Relaxed structures: Cd2HgSeTe2

In Cd2HgSeTe2, every Cd atom was replaced by Mg, Mn, Zn or Pb. Each began in the structure of Cd2HgSeTe2, and the atoms and the lattice relaxed within its symmetry.

Cd2HgSeTe2 (Cm), relaxed in HSE12s:
{"group": "Cm", "cell": {"a": 15.054, "b": 4.548, "c": 6.411, "beta": 115.17}, "sites": [["Cd", "2a", 0.1672, 0.5, 0.6884], ["Cd", "2a", 0.3254, 0, 0.3143], ["Hg", "2a", 0.0066, 0, 0.9981], ["Se", "2a", 0.1669, 0, 0.9134], ["Te", "2a", 0.0019, 0.5, 0.2536], ["Te", "2a", 0.332, 0.5, 0.5823]]}

Mg2HgSeTe2 (Cm), relaxed in PBEsol:
{"group": "Cm", "cell": {"a": 14.736, "b": 4.485, "c": 6.265, "beta": 115.03}, "sites": [["Hg", "2a", 0.0062, 0, 0.9977], ["Mg", "2a", 0.1685, 0.5, 0.6972], ["Mg", "2a", 0.3229, 0, 0.3091], ["Se", "2a", 0.1695, 0, 0.9089], ["Te", "2a", 0.0029, 0.5, 0.2611], ["Te", "2a", 0.3299, 0.5, 0.5759]]}

Mg2HgSeTe2 (Cm), relaxed in r2SCAN:
{"group": "Cm", "cell": {"a": 14.845, "b": 4.5, "c": 6.304, "beta": 115.11}, "sites": [["Hg", "2a", 0.4943, 0.5, 0.0036], ["Mg", "2a", 0.1769, 0.5, 0.6911], ["Mg", "2a", 0.3311, 0, 0.3021], ["Se", "2a", 0.3293, 0.5, 0.0904], ["Te", "2a", 0.1712, 0, 0.4266], ["Te", "2a", 0.497, 0, 0.7362]]}

Mg2HgSeTe2 (Cm), relaxed in HSE12s:
{"group": "Cm", "cell": {"a": 14.824, "b": 4.494, "c": 6.3, "beta": 115.13}, "sites": [["Hg", "2a", 0.006, 0, 0.9966], ["Mg", "2a", 0.1686, 0.5, 0.6968], ["Mg", "2a", 0.3232, 0, 0.3094], ["Se", "2a", 0.1702, 0, 0.9102], ["Te", "2a", 0.0028, 0.5, 0.2623], ["Te", "2a", 0.3292, 0.5, 0.5747]]}

Mn2HgSeTe2 (Cm), spin-polarized, not the ground state, relaxed in PBEsol:
{"group": "Cm", "cell": {"a": 14.434, "b": 4.397, "c": 6.137, "beta": 115.15}, "sites": [["Hg", "2a", 0.4948, 0.5, 0.0054], ["Mn", "2a", 0.1768, 0.5, 0.6919], ["Mn", "2a", 0.3297, 0, 0.2995], ["Se", "2a", 0.3271, 0.5, 0.0933], ["Te", "2a", 0.1748, 0, 0.4366], ["Te", "2a", 0.4968, 0, 0.7234]]}

Mn2HgSeTe2 (Cm), spin-polarized, not the ground state, relaxed in r2SCAN:
{"group": "Cm", "cell": {"a": 14.695, "b": 4.465, "c": 6.24, "beta": 115.12}, "sites": [["Hg", "2a", 0.0049, 0, 0.0144], ["Mn", "2a", 0.1698, 0.5, 0.6407], ["Mn", "2a", 0.3235, 0, 0.3384], ["Se", "2a", 0.1719, 0, 0.4351], ["Te", "2a", 0.0032, 0.5, 0.7354], ["Te", "2a", 0.3268, 0.5, 0.086]]}

Mn2HgSeTe2 (Cm), spin-polarized, not the ground state, relaxed in HSE12s:
{"group": "Cm", "cell": {"a": 14.806, "b": 4.498, "c": 6.297, "beta": 115.09}, "sites": [["Hg", "2a", 0.4946, 0.5, 0.0033], ["Mn", "2a", 0.1762, 0.5, 0.69], ["Mn", "2a", 0.3312, 0, 0.3036], ["Se", "2a", 0.33, 0.5, 0.0899], ["Te", "2a", 0.171, 0, 0.4266], ["Te", "2a", 0.497, 0, 0.7366]]}

Zn2HgSeTe2 (Cm), relaxed in HSE06:
{"group": "Cm", "cell": {"a": 14.378, "b": 4.33, "c": 6.138, "beta": 114.97}, "sites": [["Hg", "2a", 0.0069, 0, 0.0193], ["Se", "2a", 0.1749, 0, 0.4393], ["Te", "2a", 0.0012, 0.5, 0.7232], ["Te", "2a", 0.3241, 0.5, 0.0851], ["Zn", "2a", 0.1701, 0.5, 0.6486], ["Zn", "2a", 0.3229, 0, 0.3345]]}

Zn2HgSeTe2 (Cm), relaxed in PBEsol:
{"group": "Cm", "cell": {"a": 14.218, "b": 4.278, "c": 6.074, "beta": 114.97}, "sites": [["Hg", "2a", 0.0071, 0, 0.0208], ["Se", "2a", 0.1756, 0, 0.4413], ["Te", "2a", 0.001, 0.5, 0.7205], ["Te", "2a", 0.3233, 0.5, 0.0849], ["Zn", "2a", 0.1701, 0.5, 0.6483], ["Zn", "2a", 0.3228, 0, 0.3342]]}

Zn2HgSeTe2 (Cm), relaxed in r2SCAN:
{"group": "Cm", "cell": {"a": 14.331, "b": 4.309, "c": 6.122, "beta": 114.91}, "sites": [["Hg", "2a", 0.0069, 0, 0.0209], ["Se", "2a", 0.1761, 0, 0.4419], ["Te", "2a", 0.001, 0.5, 0.7198], ["Te", "2a", 0.3229, 0.5, 0.0847], ["Zn", "2a", 0.1702, 0.5, 0.6483], ["Zn", "2a", 0.3229, 0, 0.3345]]}

Zn2HgSeTe2 (Cm), relaxed in HSE12s:
{"group": "Cm", "cell": {"a": 14.382, "b": 4.332, "c": 6.138, "beta": 114.96}, "sites": [["Hg", "2a", 0.0069, 0, 0.0193], ["Se", "2a", 0.1747, 0, 0.4389], ["Te", "2a", 0.0012, 0.5, 0.7239], ["Te", "2a", 0.3243, 0.5, 0.085], ["Zn", "2a", 0.17, 0.5, 0.6482], ["Zn", "2a", 0.3229, 0, 0.3346]]}

Pb2HgSeTe2 (P1), relaxed in PBEsol:
6
Lattice="-3.1964 -1.0751 -5.5622 -2.649 3.1945 -6.5228 7.335 0.7824 -0.6946" pbc="T T T"
Se -4.223 2.111 -9.803
Pb 1.013 1.45 -8.975
Hg -2.557 3.162 -6.465
Te 2.692 2.145 -6.432
Pb 0.376 0.615 -4.648
Te 1.941 0.77 -1.974

Pb2HgSeTe2 (P1), relaxed in r2SCAN:
6
Lattice="-3.2253 -1.208 -5.7142 -2.6825 3.1505 -6.6108 7.4141 0.7691 -0.6997" pbc="T T T"
Se -4.276 1.914 -10.048
Pb 1.052 1.333 -9.089
Te 2.741 2.092 -6.558
Hg -3.156 -1.163 -5.663
Pb 0.371 0.552 -4.699
Te 1.955 0.65 -2.043

Pb2HgSeTe2 (P1), relaxed in HSE12s:
6
Lattice="-3.2133 -1.2495 -5.7305 -2.6712 3.1105 -6.599 7.3865 0.768 -0.6958" pbc="T T T"
Se -4.262 1.832 -10.068
Pb 1.05 1.283 -9.076
Te 2.739 2.058 -6.564
Hg -3.146 -1.174 -5.667
Pb 0.372 0.521 -4.693
Te 1.942 0.611 -2.052

Mg2HgSeTe2 (Cm), held on the lattice of Cd2HgSeTe2, relaxed in HSE06:
{"group": "Cm", "cell": {"a": 15.067, "b": 4.551, "c": 6.416, "beta": 115.18}, "sites": [["Hg", "2a", 0.4945, 0.5, 0.0029], ["Mg", "2a", 0.1768, 0.5, 0.6907], ["Mg", "2a", 0.3313, 0, 0.3043], ["Se", "2a", 0.3299, 0.5, 0.0885], ["Te", "2a", 0.1703, 0, 0.4246], ["Te", "2a", 0.4972, 0, 0.7389]]}

Mg2HgSeTe2 (started in Cm), held on the lattice of Cd2HgSeTe2, relaxed in PBEsol:
6
Lattice="-3.171 -2.2536 -6.7484 -3.1714 2.2543 -6.7485 6.3476 -0.0005 -0.0011" pbc="T T T"
Hg -6.287 0.001 -13.415
Se -4.7 0.001 -11.211
Mg 0.093 0 -9.136
Te 1.542 0 -6.711
Mg -0.174 0 -4.474
Te 1.609 0 -2.293

Mg2HgSeTe2 (Cm), held on the lattice of Cd2HgSeTe2, relaxed in r2SCAN:
{"group": "Cm", "cell": {"a": 15.06, "b": 4.552, "c": 6.405, "beta": 115.17}, "sites": [["Hg", "2a", 0.0053, 0, 0.9967], ["Mg", "2a", 0.1689, 0.5, 0.6971], ["Mg", "2a", 0.3231, 0, 0.3088], ["Se", "2a", 0.1707, 0, 0.9109], ["Te", "2a", 0.0029, 0.5, 0.2627], ["Te", "2a", 0.3291, 0.5, 0.5739]]}

Mg2HgSeTe2 (Cm), held on the lattice of Cd2HgSeTe2, relaxed in HSE12s:
{"group": "Cm", "cell": {"a": 15.055, "b": 4.547, "c": 6.411, "beta": 115.18}, "sites": [["Hg", "2a", 0.4944, 0.5, 0.0032], ["Mg", "2a", 0.1767, 0.5, 0.6907], ["Mg", "2a", 0.3314, 0, 0.3042], ["Se", "2a", 0.3299, 0.5, 0.0883], ["Te", "2a", 0.1704, 0, 0.4246], ["Te", "2a", 0.4972, 0, 0.739]]}
